Relaxed structures: NaLiS2

In NaLiS2, every S atom was replaced by O, Se or Te. Each began in the structure of NaLiS2, and the atoms and the lattice relaxed within its symmetry.

NaLiS2 (P3m1), unstable to distortion according to a learned potential, relaxed in PBEsol (VASP):
{"group": "P3m1", "cell": {"a": 4.22, "c": 9.839}, "sites": [["Li", "1a", 0, 0, 0.5018], ["Li", "1c", "2/3", "1/3", 0.7409], ["Na", "1a", 0, 0, 0.9986], ["Na", "1b", "1/3", "2/3", 0.2612], ["S", "1b", "1/3", "2/3", 0.6281], ["S", "1b", "1/3", "2/3", 0.8457], ["S", "1c", "2/3", "1/3", 0.1513], ["S", "1c", "2/3", "1/3", 0.3724]]}

NaLiSe2 (P3m1), unstable to distortion according to a learned potential, relaxed in PBEsol (VASP):
{"group": "P3m1", "cell": {"a": 4.422, "c": 10.381}, "sites": [["Li", "1a", 0, 0, 0.5021], ["Li", "1c", "2/3", "1/3", 0.7465], ["Na", "1a", 0, 0, 0.9986], ["Na", "1b", "1/3", "2/3", 0.2581], ["Se", "1b", "1/3", "2/3", 0.6196], ["Se", "1b", "1/3", "2/3", 0.8544], ["Se", "1c", "2/3", "1/3", 0.1409], ["Se", "1c", "2/3", "1/3", 0.3798]]}

NaLiSe2 (P3m1), held on the lattice of NaLiS2, relaxed in PBEsol (VASP):
{"group": "P3m1", "cell": {"a": 4.22, "c": 9.839}, "sites": [["Li", "1a", 0, 0, 0.5019], ["Li", "1c", "2/3", "1/3", 0.7475], ["Na", "1a", 0, 0, 0.9978], ["Na", "1b", "1/3", "2/3", 0.2568], ["Se", "1b", "1/3", "2/3", 0.6169], ["Se", "1b", "1/3", "2/3", 0.8613], ["Se", "1c", "2/3", "1/3", 0.1339], ["Se", "1c", "2/3", "1/3", 0.384]]}
